Computed properties of Au7In6Sb2 (P-3m1)

The starting structure is that of Au3In2 (P-3m1), with 2/9 of the Au replaced by Sb in one ordered arrangement.

Structure relaxed by r2SCAN in our DFT code. Relaxed separately: PBEsol (our DFT code) and the machine-learned potential PET-OMAD-S.

Computing times, on virtual CPUs of a shared AMD EPYC server
Method | k-points | One run
r2SCAN (our DFT code) | 8×8×2 | 96 s on 1 CPU
r2SCAN (VASP) | 8×8×2 | not given
PBEsol (our DFT code) | 8×8×2 | 60 s on 1 CPU
r2SCAN+SOC (our DFT code) | 8×8×2 | 58 s on 6 CPUs
HSE06 (our DFT code) | 8×8×2 | 75 s on 12 CPUs
HISS (our DFT code) | 8×8×2 | 2.8 min on 12 CPUs
PET-OMAD-S | n/a | under 1 s on 1 CPU
One run is the wall time to compute the 15-atom cell from scratch, at fixed geometry with those k-points, plus any analysis of its bands, orbitals and charges, which differs between methods.

The density of states is a broadened average over interpolated bands, and can be 20% or more from the value at the Fermi level itself.

Property | r2SCAN | PBEsol | PET-OMAD-S
Formation energy (eV/atom) | −0.150 | −0.122 | −0.129
Volume per atom (Å³) | 23.25 | 22.62 | 22.53
Bulk modulus (GPa) | n/a | 81 | n/a
Density of states within 0.4 eV of E_F (states/eV per atom) | 0.37 | 0.39 | n/a
Highest phonon at Γ (cm⁻¹) | n/a | 143 | 147

It has no band gap in r2SCAN. It has none in HSE06 or HISS either.

At 0 K, PET-OMAD-S finds almost no stiffness against one strain.

The crystal is trigonal, P-3m1 (No. 164), with a = 4.581 Å, c = 19.188 Å. Its sites are In 2d (2/3, 1/3, 0.0538), 2d (1/3, 2/3, 0.2957), 2d (2/3, 1/3, 0.4019); Sb 2c (0, 0, 0.1788); Au 2d (1/3, 2/3, 0.0979), 2d (1/3, 2/3, 0.4413), 2d (2/3, 1/3, 0.2519), 1b (0, 0, 1/2).